Trigonal Cs2RbNi3H9 from first principles

Cs2RbNi3H9 was derived from CsMgH3 (R-3m) by replacing 33.3% of the Cs by Rb in an ordered pattern, then replacing Mg by Ni.

The geometry is from r2SCAN (500 eV cutoff) under symmetry constraints. Values from the hybrid HSE06 and PBEsol follow a separate relaxation.

Computing times, on virtual CPUs of a shared Intel Xeon server
Method | k-points | One run
r2SCAN | 7×7×7 | 2.9 min on 1 CPU
PBEsol | 7×7×7 | 1.7 min on 1 CPU
r2SCAN+rVV10 | 7×7×7 | 2 min on 1 CPU
HSE06 | 7×7×7 | 1.9 min on 8 CPUs
One run is the wall time to compute the 15-atom cell from scratch, at fixed geometry with those k-points, plus any analysis of its bands, orbitals and charges, which differs between methods.

A machine-learned potential finds that this structure, once disturbed, distorts and gains at least 48 meV per atom. The properties listed below are for a state with no moment on Ni. HSE06 tends to make a metal's bands too wide and its moments too large, so a GGA is often nearer to measurement. The density of states is a broadened average over interpolated bands, and can be 20% or more from the value at the Fermi level itself.

The crystal is trigonal (R-3m). Its primitive cell in extended XYZ format, in Å:
15
Lattice="-5.8727 0 0 2.9363 -5.0859 0 2.9363 1.6953 6.5466" pbc="T T T"
H -2.936 0 0
H 1.468 -2.543 0
H -1.468 -2.543 0
H 3.92 -2.263 4.461
H -3.92 -1.127 2.085
H 2.936 -0.559 4.461
H -2.936 -2.832 2.085
H 1.952 -2.263 4.461
H -1.952 -1.127 2.085
Ni 2.936 -1.695 3.273
Ni -2.936 -1.695 0.884
Ni 2.936 -1.695 5.663
Rb 0 0 0
Cs 0 0 4.127
Cs 0 -3.391 2.419

Property | r2SCAN | HSE06 | PBEsol
Formation energy (eV/atom) | −0.108 | −0.070 | −0.128
Volume per atom (Å³) | 13.04 | 13.19 | 12.50
Bulk modulus (GPa) | n/a | n/a | 38
Density of states within 0.4 eV of E_F (states/eV per atom) | 0.25 | 0.21 | 0.25
Shear modulus (GPa) | n/a | n/a | 23
Debye temperature from elasticity (K) | n/a | n/a | 315

It has no band gap in r2SCAN. It has none in HSE06 either.

At 0 K, r2SCAN finds it unstable, with imaginary vibration at the zone centre (down to 468i cm⁻¹), though PBEsol finds no imaginary vibration at the zone centre.